Relaxed structures: NiAl2

In NiAl2, every Ni atom was replaced by Ti or Cu. Each began in the structure of NiAl2, and the atoms and the lattice relaxed within its symmetry.

NiAl2 (P-3m1), relaxed in rSCAN (GPAW):
{"group": "P-3m1", "cell": {"a": 2.777, "c": 6.053}, "sites": [["Al", "2d", "1/3", "2/3", 0.8073], ["Ni", "1b", 0, 0, 0.5]]}

CuAl2 (P-3m1), relaxed in PBEsol (VASP):
{"group": "P-3m1", "cell": {"a": 2.832, "c": 6.193}, "sites": [["Al", "2d", "1/3", "2/3", 0.8153], ["Cu", "1b", 0, 0, 0.5]]}

CuAl2 (P-3m1), relaxed in rSCAN (GPAW):
{"group": "P-3m1", "cell": {"a": 2.831, "c": 6.194}, "sites": [["Al", "2d", "1/3", "2/3", 0.8161], ["Cu", "1b", 0, 0, 0.5]]}
